Relaxed structures from a DFT study of F on C's site in C (Fd-3m); neutral

They can include metastable forms, forms that only their symmetry keeps from distorting, and reference structures, such as a clean host or a free molecule. Many lattices were held, and may come from another functional.

A supercell with the defect (63 C and 1 F atoms, net moment 1 μB), relaxed in r2SCAN:
64
Lattice="0 0 7.1222 0 -7.1222 0 7.1222 0 0" pbc="T T T"
C 4.007 -6.676 0.445
C 2.229 -4.888 0.431
C 5.772 -4.883 0.448
C 0.444 -3.118 0.445
C 4.006 -3.116 0.445
C 5.778 -1.338 0.432
C 2.26 -1.37 0.466
F 0.675 -6.923 0.676
C 3.112 -5.796 1.33
C 1.329 -4.012 1.33
C 4.879 -3.989 1.329
C 3.136 -2.247 1.34
C 6.686 -2.222 1.331
C 4.902 -0.44 1.331
C 6.508 -5.62 1.479
C 1.467 -0.576 1.467
C 5.776 -6.663 2.231
C 0.431 -4.888 2.229
C 3.999 -4.897 2.224
C 2.228 -3.129 2.228
C 5.787 -3.109 2.224
C 4.018 -1.338 2.228
C 2.259 -6.697 2.259
C 0.466 -1.37 2.261
C 1.33 -5.796 3.113
C 4.881 -5.79 3.129
C 3.114 -4.011 3.115
C 6.68 -3.991 3.129
C 1.339 -2.247 3.137
C 4.901 -2.224 3.115
C 3.136 -0.449 3.136
C 6.686 -0.44 3.113
C 0.444 -6.676 4.008
C 4.005 -6.677 4.006
C 2.223 -4.897 3.999
C 5.785 -4.895 4.009
C 0.445 -3.116 4.006
C 4.007 -3.117 4.007
C 2.228 -1.338 4.018
C 5.787 -1.333 4
C 3.128 -5.79 4.881
C 6.677 -5.787 4.895
C 1.329 -3.989 4.879
C 4.897 -4.007 4.897
C 3.114 -2.224 4.901
C 6.68 -2.238 4.882
C 1.33 -0.44 4.902
C 4.879 -0.439 4.879
C 2.23 -6.663 5.776
C 5.772 -6.678 5.773
C 0.447 -4.883 5.773
C 4.009 -4.895 5.786
C 2.223 -3.109 5.788
C 5.786 -3.119 5.786
C 0.431 -1.338 5.778
C 3.999 -1.333 5.787
C 1.479 -5.62 6.509
C 6.51 -0.585 6.511
C 4.895 -5.787 6.677
C 3.128 -3.991 6.68
C 6.678 -4.006 6.678
C 1.33 -2.222 6.686
C 4.882 -2.238 6.68
C 3.112 -0.44 6.686

A supercell with the defect (215 C and 1 F atoms, net moment 1 μB), relaxed in r2SCAN:
216
Lattice="0 0 10.6834 0 -10.6834 0 10.6834 0 0" pbc="T T T"
C 4.008 -10.239 0.446
C 7.565 -10.235 0.442
C 5.785 -8.455 0.443
C 2.231 -8.445 0.429
C 9.328 -8.439 0.447
C 0.442 -6.675 0.442
C 4.014 -6.667 0.442
C 7.554 -6.663 0.444
C 2.226 -4.897 0.444
C 5.786 -4.895 0.444
C 9.346 -4.895 0.444
C 0.446 -3.117 0.446
C 4.018 -3.128 0.447
C 7.558 -3.123 0.443
C 5.787 -1.335 0.444
C 9.335 -1.339 0.43
C 2.266 -1.374 0.467
F 0.682 -10.487 0.677
C 3.114 -9.356 1.331
C 6.673 -9.345 1.334
C 1.327 -7.569 1.327
C 4.895 -7.565 1.334
C 8.431 -7.541 1.332
C 3.116 -5.786 1.334
C 6.671 -5.78 1.334
C 10.236 -5.784 1.335
C 1.337 -4.009 1.337
C 4.902 -4.011 1.335
C 8.456 -4.005 1.334
C 3.145 -2.254 1.343
C 6.677 -2.226 1.335
C 10.247 -2.223 1.331
C 4.9 -0.446 1.337
C 8.458 -0.437 1.329
C 10.064 -9.177 1.482
C 1.472 -0.58 1.472
C 5.787 -10.237 2.226
C 9.333 -10.222 2.233
C 4.003 -8.459 2.222
C 7.557 -8.452 2.227
C 0.429 -8.444 2.232
C 2.222 -6.68 2.222
C 5.784 -6.675 2.226
C 9.342 -6.667 2.227
C 0.444 -4.897 2.226
C 4.008 -4.9 2.227
C 7.566 -4.893 2.226
C 2.234 -3.131 2.234
C 5.79 -3.118 2.227
C 9.35 -3.112 2.223
C 4.022 -1.344 2.234
C 7.57 -1.332 2.222
C 2.264 -10.259 2.264
C 0.467 -1.374 2.265
C 1.33 -9.356 3.115
C 4.897 -9.348 3.116
C 8.435 -9.347 3.136
C 3.112 -7.569 3.112
C 6.672 -7.564 3.117
C 10.237 -7.546 3.135
C 1.334 -5.786 3.116
C 4.895 -5.788 3.116
C 8.454 -5.781 3.117
C 3.12 -4.014 3.121
C 6.678 -4.005 3.116
C 10.238 -4.006 3.116
C 1.343 -2.254 3.145
C 4.904 -2.23 3.121
C 8.459 -2.222 3.113
C 3.144 -0.452 3.144
C 6.676 -0.444 3.117
C 10.247 -0.44 3.115
C 0.446 -10.238 4.008
C 4.018 -10.24 4.018
C 7.557 -10.236 4.015
C 2.223 -8.459 4.003
C 5.784 -8.455 4.006
C 9.343 -8.453 4.013
C 0.443 -6.667 4.014
C 4.004 -6.678 4.004
C 7.565 -6.675 4.006
C 2.227 -4.9 4.008
C 5.787 -4.896 4.006
C 9.346 -4.893 4.006
C 0.447 -3.128 4.018
C 4.009 -3.119 4.009
C 7.568 -3.114 4.004
C 2.234 -1.344 4.022
C 5.79 -1.336 4.008
C 9.35 -1.332 4.003
C 3.116 -9.348 4.897
C 6.671 -9.346 4.899
C 10.236 -9.345 4.897
C 1.333 -7.565 4.896
C 4.894 -7.566 4.895
C 8.454 -7.563 4.898
C 3.116 -5.788 4.896
C 6.676 -5.785 4.896
C 10.237 -5.781 4.899
C 1.335 -4.011 4.902
C 4.898 -4.007 4.898
C 8.457 -4.004 4.895
C 3.12 -2.23 4.904
C 6.678 -2.225 4.896
C 10.238 -2.226 4.897
C 1.337 -0.446 4.9
C 4.902 -0.445 4.902
C 8.456 -0.443 4.896
C 2.226 -10.237 5.787
C 5.786 -10.237 5.786
C 9.346 -10.236 5.785
C 0.444 -8.455 5.785
C 4.006 -8.455 5.784
C 7.564 -8.454 5.786
C 2.226 -6.675 5.784
C 5.785 -6.675 5.785
C 9.345 -6.674 5.786
C 0.444 -4.895 5.786
C 4.006 -4.896 5.787
C 7.566 -4.895 5.785
C 2.227 -3.118 5.79
C 5.787 -3.116 5.787
C 9.346 -3.116 5.784
C 0.445 -1.335 5.787
C 4.008 -1.336 5.79
C 7.566 -1.335 5.784
C 1.334 -9.345 6.674
C 4.899 -9.346 6.671
C 8.453 -9.345 6.673
C 3.116 -7.564 6.672
C 6.676 -7.565 6.676
C 10.236 -7.563 6.673
C 1.334 -5.78 6.671
C 4.896 -5.785 6.676
C 8.455 -5.785 6.676
C 3.116 -4.005 6.678
C 6.676 -4.005 6.676
C 10.237 -4.008 6.672
C 1.334 -2.226 6.677
C 4.896 -2.225 6.678
C 8.454 -2.226 6.672
C 3.116 -0.444 6.677
C 6.671 -0.443 6.671
C 10.236 -0.444 6.674
C 0.442 -10.235 7.565
C 4.015 -10.236 7.556
C 7.554 -10.237 7.554
C 2.227 -8.452 7.557
C 5.786 -8.454 7.564
C 9.346 -8.455 7.564
C 0.444 -6.663 7.553
C 4.006 -6.675 7.565
C 7.566 -6.675 7.566
C 2.226 -4.893 7.566
C 5.786 -4.895 7.566
C 9.345 -4.895 7.564
C 0.443 -3.123 7.557
C 4.005 -3.114 7.568
C 7.565 -3.115 7.565
C 2.222 -1.332 7.569
C 5.784 -1.335 7.566
C 9.342 -1.336 7.557
C 3.135 -9.347 8.435
C 1.332 -7.541 8.431
C 10.237 -2.243 8.437
C 8.432 -0.441 8.432
C 6.673 -9.345 8.454
C 10.237 -9.346 8.452
C 4.898 -7.563 8.454
C 8.456 -7.565 8.456
C 3.116 -5.781 8.454
C 6.676 -5.785 8.456
C 10.236 -5.783 8.454
C 1.334 -4.005 8.456
C 4.895 -4.004 8.457
C 8.454 -4.007 8.454
C 3.112 -2.222 8.459
C 6.672 -2.226 8.455
C 1.328 -0.437 8.458
C 4.896 -0.443 8.456
C 2.233 -10.222 9.332
C 5.785 -10.236 9.346
C 9.328 -10.238 9.328
C 4.013 -8.453 9.343
C 7.565 -8.455 9.346
C 0.447 -8.439 9.328
C 2.227 -6.667 9.342
C 5.786 -6.674 9.345
C 9.346 -6.675 9.346
C 0.444 -4.895 9.346
C 4.006 -4.893 9.346
C 7.565 -4.896 9.345
C 2.223 -3.112 9.349
C 5.784 -3.116 9.346
C 9.344 -3.122 9.343
C 0.43 -1.34 9.334
C 4.003 -1.332 9.349
C 7.557 -1.336 9.342
C 1.481 -9.177 10.064
C 10.067 -0.585 10.068
C 4.897 -9.346 10.236
C 8.452 -9.346 10.237
C 6.673 -7.563 10.236
C 10.238 -7.563 10.238
C 3.135 -7.546 10.237
C 1.334 -5.784 10.236
C 4.899 -5.781 10.237
C 8.454 -5.783 10.236
C 3.116 -4.006 10.238
C 6.672 -4.008 10.237
C 10.236 -4.006 10.236
C 1.331 -2.223 10.247
C 4.897 -2.226 10.238
C 8.437 -2.243 10.237
C 3.115 -0.44 10.247
C 6.674 -0.444 10.236

A supercell with the defect (63 C and 1 F atoms, net moment 1 μB), relaxed in HSE06 with r2SCAN's correction to the forces for the k-mesh:
64
Lattice="0 0 7.0868 0 -7.0868 0 7.0868 0 0" pbc="T T T"
C 3.986 -6.64 0.438
C 2.217 -4.86 0.427
C 5.74 -4.854 0.439
C 0.44 -3.099 0.438
C 3.984 -3.097 0.439
C 5.746 -1.329 0.427
C 2.248 -1.36 0.458
F 0.673 -6.886 0.674
C 3.094 -5.762 1.322
C 1.319 -3.987 1.321
C 4.851 -3.965 1.32
C 3.117 -2.231 1.331
C 6.649 -2.207 1.322
C 4.873 -0.433 1.322
C 6.472 -5.588 1.469
C 1.454 -0.566 1.455
C 2.247 -6.659 2.245
C 5.744 -6.628 2.217
C 0.428 -4.859 2.215
C 3.978 -4.87 2.208
C 2.215 -3.11 2.213
C 5.757 -3.091 2.208
C 0.46 -1.361 2.246
C 3.996 -1.329 2.213
C 1.32 -5.762 3.095
C 4.853 -5.757 3.11
C 3.096 -3.986 3.097
C 6.643 -3.967 3.11
C 1.33 -2.231 3.118
C 4.873 -2.209 3.097
C 3.117 -0.443 3.118
C 6.649 -0.434 3.095
C 0.44 -6.64 3.984
C 3.984 -6.64 3.982
C 2.21 -4.87 3.976
C 5.754 -4.868 3.984
C 0.441 -3.097 3.982
C 3.985 -3.098 3.983
C 2.215 -1.329 3.994
C 5.757 -1.323 3.976
C 3.109 -5.757 4.855
C 6.64 -5.753 4.868
C 1.319 -3.965 4.853
C 4.869 -3.982 4.87
C 3.096 -2.209 4.874
C 6.643 -2.221 4.856
C 1.321 -0.433 4.874
C 4.851 -0.432 4.853
C 2.219 -6.628 5.742
C 5.74 -6.64 5.738
C 0.441 -4.854 5.738
C 0.429 -1.329 5.744
C 3.986 -4.868 5.753
C 2.21 -3.091 5.755
C 5.755 -3.1 5.753
C 3.978 -1.324 5.755
C 1.468 -5.589 6.474
C 6.476 -0.575 6.477
C 4.866 -5.753 6.641
C 3.109 -3.967 6.644
C 6.641 -3.981 6.642
C 4.854 -2.221 6.644
C 3.094 -0.434 6.65
C 1.321 -2.206 6.65

A supercell with the defect (63 C and 1 F atoms, net moment 1 μB), relaxed in PBEsol with r2SCAN's correction to the forces for the k-mesh:
64
Lattice="0 0 7.1099 0 -7.1099 0 7.1099 0 0" pbc="T T T"
C 3.998 -6.661 0.441
C 2.219 -4.879 0.429
C 5.762 -4.873 0.445
C 0.442 -3.109 0.441
C 3.998 -3.108 0.441
C 5.768 -1.329 0.431
C 2.255 -1.365 0.461
F 0.668 -6.914 0.622
C 3.103 -5.779 1.327
C 1.323 -4 1.326
C 4.868 -3.979 1.326
C 3.128 -2.239 1.335
C 6.669 -2.213 1.328
C 4.889 -0.434 1.328
C 6.501 -5.614 1.47
C 1.464 -0.574 1.467
C 2.248 -6.678 2.248
C 5.765 -6.649 2.223
C 0.429 -4.878 2.221
C 3.991 -4.885 2.216
C 2.222 -3.12 2.22
C 5.775 -3.101 2.216
C 4.008 -1.333 2.221
C 0.46 -1.36 2.251
C 1.324 -5.779 3.106
C 4.869 -5.774 3.121
C 3.106 -3.999 3.107
C 6.664 -3.98 3.121
C 1.334 -2.237 3.128
C 4.889 -2.216 3.108
C 3.125 -0.444 3.127
C 6.669 -0.434 3.106
C 0.441 -6.661 3.998
C 3.997 -6.662 3.995
C 2.218 -4.885 3.99
C 5.773 -4.884 3.998
C 0.442 -3.107 3.996
C 3.998 -3.108 3.996
C 2.222 -1.332 4.007
C 5.775 -1.328 3.99
C 3.118 -5.774 4.871
C 6.661 -5.771 4.885
C 1.325 -3.978 4.869
C 4.885 -3.995 4.887
C 3.105 -2.215 4.89
C 6.663 -2.228 4.873
C 1.325 -0.434 4.891
C 4.868 -0.435 4.87
C 5.764 -6.663 5.764
C 2.224 -6.647 5.764
C 0.445 -4.873 5.762
C 4 -4.884 5.772
C 2.217 -3.101 5.773
C 5.774 -3.11 5.773
C 0.429 -1.332 5.766
C 3.991 -1.327 5.774
C 1.47 -5.608 6.501
C 6.499 -0.575 6.505
C 4.883 -5.771 6.665
C 3.119 -3.98 6.664
C 6.663 -3.995 6.666
C 1.325 -2.214 6.673
C 4.871 -2.228 6.663
C 3.103 -0.435 6.672
